Li4Zn3 (P6/mmm)

This crystal was modelled from Ag4Zn3 (I4/mmm) by replacing Ag by Li, then relaxing it anew from a structure of space group P6/mmm.

How was it computed?
r2SCAN: meta-GGA DFT (VASP), gave the structure
PBEsol: plane-wave DFT (VASP), relaxed for itself
PET-OMAD-S: machine-learned potential, relaxed for itself

Computing times, on virtual CPUs of a shared Intel Xeon server
Method | k-points | One run
r2SCAN (VASP) | 9×9×7 | 3.4 min on 2 CPUs
PBEsol (VASP) | 9×9×7 | 56 s on 1 CPU
rMS-RPBEl (VASP) | 9×9×7 | 7.4 min on 1 CPU
SCAN (VASP) | 9×9×7 | 7.9 min on 1 CPU
HSE06 (VASP) | 8×8×6 | 8.4 min on 16 CPUs
PET-OMAD-S | n/a | under 1 s on 1 CPU
One run is the wall time to compute the 7-atom cell from scratch, at fixed geometry with those k-points, plus any analysis of its bands, orbitals and charges, which differs between methods. HSE06 (VASP) takes its exact exchange from every second k-point along each axis.

The density of states is a broadened average over interpolated bands, and can be 20% or more from the value at the Fermi level itself.

What does the calculation predict?
Property | r2SCAN | PBEsol | PET-OMAD-S
Formation energy (eV/atom) | −0.171 | −0.147 | −0.148
Volume per atom (Å³) | 15.67 | 15.49 | 15.56
Bulk modulus (GPa) | n/a | n/a | 37
Density of states at E_F (states/eV per atom) | 0.31 | 0.34 | n/a
Shear modulus (GPa) | n/a | n/a | 18
Highest phonon at Γ (cm⁻¹) | n/a | 485 | 487

It has no band gap in r2SCAN. It has none in HSE06 either.

What is known of its stability?
At 0 K, PBEsol finds no imaginary vibration at the zone centre. In r2SCAN another structure, of space group R-3m, lies 11 meV/atom lower.

Where are the atoms?
data_Li4Zn3
_symmetry_space_group_name_H-M 'P6/mmm'
_symmetry_Int_Tables_number 191
_cell_length_a 5.076
_cell_length_b 5.076
_cell_length_c 4.918
_cell_angle_alpha 90
_cell_angle_beta 90
_cell_angle_gamma 120
loop_
_atom_site_label
_atom_site_fract_x
_atom_site_fract_y
_atom_site_fract_z
Zn1 0 0.5 0.5
Li1 0.3333 0.6667 0
Li2 0 0 0.2597